Relaxed structures: ZnTa2O6

In ZnTa2O6, every Zn atom was replaced by Mg, Ca or Cd. Each began in the structure of ZnTa2O6, and the atoms and the lattice relaxed within its symmetry.

MgTa2O6 (Imm2), relaxed in PBEsol:
{"group": "Imm2", "cell": {"a": 5.584, "b": 7.48, "c": 5.197}, "sites": [["Mg", "2a", 0, 0, 0.996], ["O", "2a", 0, 0, 0.3855], ["O", "2b", 0, 0.5, 0.644], ["O", "8e", 0.2277, 0.1847, 0.8172], ["Ta", "4d", 0, 0.2545, 0.5312]]}

CaTa2O6 (Imm2), relaxed in PBEsol:
{"group": "Imm2", "cell": {"a": 5.542, "b": 7.696, "c": 5.474}, "sites": [["Ca", "2a", 0, 0, 0.0211], ["O", "2a", 0, 0, 0.4448], ["O", "2b", 0, 0.5, 0.6099], ["O", "8e", 0.2393, 0.2067, 0.8027], ["Ta", "4d", 0, 0.2511, 0.5351]]}

CdTa2O6 (Imm2), held on the lattice of ZnTa2O6, relaxed in r2SCAN:
{"group": "Imm2", "cell": {"a": 5.625, "b": 7.483, "c": 5.152}, "sites": [["Cd", "2a", 0, 0, 0.0152], ["O", "2a", 0, 0, 0.4247], ["O", "2b", 0, 0.5, 0.6548], ["O", "8e", 0.2404, 0.1919, 0.8006], ["Ta", "4d", 0, 0.258, 0.5298]]}
